Crystal record: Mg2Sc2MnS6 (C2/m)

The starting structure is a calculated one from the Alexandria database (agm004586565).

Method
HSE06: hybrid DFT (our DFT code), gave the structure
r2SCAN: meta-GGA DFT (our DFT code), relaxed for itself
PET-OMat-S: machine-learned potential, relaxed for itself

Computing times, on virtual CPUs of a shared AMD EPYC server
Method | k-points | One run
HSE06 (our DFT code) | 5×5×4 | 59 s on 6 CPUs
HSE06 (VASP) | 3×3×3 | not given
r2SCAN (our DFT code) | 5×5×4 | 1.9 min on 1 CPU
r2SCAN (our DFT code, second run) | 5×5×4 | 48 s on 2 CPUs
PET-OMat-S | n/a | under 1 s on 1 CPU
PBEsol+DMFT (w2dynamics) | 6×6×6 | not given
One run is the wall time to compute the 11-atom cell from scratch, at fixed geometry with those k-points, plus any analysis of its bands, orbitals and charges, which differs between methods. Semilocal runs correct the energies, forces and stresses of HSE06 (VASP) for a coarse k-mesh, and a single run's time leaves them out. DMFT's k-points and times are for primitive cells, which can have fewer atoms, and one run covers its bands and all the iterations of its loop.

The formation energy's elemental references include antiferromagnetic fcc Mn and the S8 molecule. Bulk Mg2Sc2MnS6 was computed with parallel spins. At its relaxed geometry under PBEsol, the lower of two antiparallel starts ends within 15 meV per magnetic atom, so the true order is left open.

Properties
Property | Method and value
Band gap (eV) | HSE06 gives 2.14, r2SCAN gives 1.13
Formation energy (eV/atom) | HSE06 gives −1.772, r2SCAN gives −1.823, PET-OMat-S gives −1.484
Spin moment per atom (μB) | HSE06 gives 0.45, r2SCAN gives 0.45
Volume per atom (Å³) | HSE06 gives 19.42, r2SCAN gives 19.40, PET-OMat-S gives 19.55
Bulk modulus (GPa) | PET-OMat-S gives 58

PBEsol in our DFT code disagrees on the band gap, giving 0.26 eV. Local-orbital PBEsol in the program SIESTA disagrees on the band gap, giving 0.52 eV. Dynamical mean-field theory (PBEsol+DMFT in w2dynamics; U = 6 eV and J = 0.76 eV on Mn d; a static U of 3 eV on S p) describes the paramagnet at 600 K. Such results depend on U and J, and a gap is typically 0.6 eV off. The paramagnet is an insulator, whose states are 29% Mn d just below the gap and 2% just above. It has a gap of about 1.6 eV and unscreened d moments of up to 4.8 μB.

Stability
At 0 K, PBEsol in our DFT code finds no imaginary vibration at the zone centre.

Structure
The crystal is monoclinic, C2/m (No. 12), with a = 6.341 Å, b = 11.189 Å, c = 6.369 Å, β = 109.0°. Its sites are Mg 4g (0, 0.1664, 0); S 4i (0.244, 0, 0.258), 8j (0.254, 0.3248, 0.255); Sc 4h (0, 0.3358, 1/2); Mn 2c (0, 0, 1/2).